Relaxed structures: BiSbTe3

Biaxial strain was applied to a sheet of BiSbTe3 in its plane. Positive strain is tensile. Only the atoms relaxed in the strained cells.

A sheet of BiSbTe3, +0.8% biaxial strain in its plane, relaxed in PBEsol (VASP):
5
Lattice="4.3247 0 0 -2.1624 3.7453 0 0 0 20.4397" pbc="T T F"
Te 2.162 1.248 6.537
Bi 0 2.497 8.276
Te 0 0 10.323
Sb 2.162 1.248 12.249
Te 0 2.497 13.906

A sheet of BiSbTe3, +1.6% biaxial strain in its plane, relaxed in PBEsol (VASP):
5
Lattice="4.359 0 0 -2.1795 3.775 0 0 0 20.4397" pbc="T T F"
Te 2.18 1.258 6.568
Bi 0 2.517 8.291
Te 0 0 10.323
Sb 2.18 1.258 12.234
Te 0 2.517 13.876

A sheet of BiSbTe3, +2.4% biaxial strain in its plane, relaxed in PBEsol (VASP):
5
Lattice="4.3933 0 0 -2.1967 3.8048 0 0 0 20.4397" pbc="T T F"
Te 2.197 1.268 6.6
Bi 0 2.537 8.307
Te 0 0 10.322
Sb 2.197 1.268 12.218
Te 0 2.537 13.845
